Relaxed structures: TiTa

The crystal structure of TiTa was changed from P-3m1 to Cmmm, CuPt type or CsCl type. The composition was held, and the atoms and the lattice relaxed within each structure's symmetry.

TiTa (P-3m1), unstable to distortion according to a learned potential, relaxed in PBEsol (VASP):
{"group": "P-3m1", "cell": {"a": 2.878, "c": 9.685}, "sites": [["Ta", "2d", "1/3", "2/3", 0.8692], ["Ti", "2d", "1/3", "2/3", 0.3823]]}
